Computed properties of BaZn2SiSn (I4mm)

This crystal was derived from BaZn2AlSn (I4mm) by replacing Al by Si.

The geometry is from r2SCAN (500 eV cutoff) under symmetry constraints. Values from PBEsol follow a separate relaxation.

Computing times, on virtual CPUs of a shared AMD EPYC server
Method | k-points | One run
r2SCAN | 9×9×9 | 78 s on 1 CPU
PBEsol | 9×9×9 | 52 s on 1 CPU
r2SCAN+SOC | 9×9×9 | 2.4 min on 1 CPU
HSE06 | 7×7×7 | 1.7 min on 4 CPUs
One run is the wall time to compute the 5-atom cell from scratch, at fixed geometry with those k-points, plus any analysis of its bands, orbitals and charges, which differs between methods.

The plasma energy is the unscreened one, from the bands' slopes on the Fermi surface, which was sampled on a fine grid of its own, and not on the k-mesh. It is not the plasmon's energy, which is shifted by transitions between bands. Among metals that have been measured, Drude fits to optical data mostly come within 10% of such values for simple and noble metals. They are up to about 40% lower for transition metals and their compounds, and lower still for strongly correlated ones. The mean over directions is a root mean square. The product ρλ of resistivity and mean free path follows from the Fermi surface alone, which was sampled on a fine grid of its own, and not on the k-mesh. It assumes one mean free path λ for all electrons, and gives neither ρ nor λ by itself. The smaller it is, the less resistivity a thin film's or wire's surfaces add. As a guide to real films it is rough: among metals that have been measured, fits to resistivity against thickness match it for some, and are larger for most, at times tenfold. The mean over directions is a harmonic one, and can be far from the value in any one direction: here the values in the basal plane and along c differ by a factor of up to 1.6.

The crystal is tetragonal, I4mm (No. 107), with a = 4.646 Å, c = 10.699 Å. Its sites are Si 2a (0, 0, 0.3743); Zn 4b (0, 1/2, 0.2629); Sn 2a (0, 0, 0.6252); Ba 2a (0, 0, 0.0013).

Property | Method and value
Formation energy (eV/atom) | r2SCAN gives −0.372, PBEsol gives −0.364
Volume per atom (Å³) | r2SCAN gives 23.10, PBEsol gives 22.28
Drude plasma energy (mean over directions), in eV | r2SCAN gives 3.65, PBEsol gives 3.74
Resistivity times mean free path, ρλ (mean over directions), in 10⁻¹⁶ Ω m² | r2SCAN gives 30.1, PBEsol gives 27.0

It has no band gap in r2SCAN. It has none in HSE06 either.

At 0 K, PBEsol finds an imaginary vibration in a supercell of 135 atoms, which may only come from too few k-points.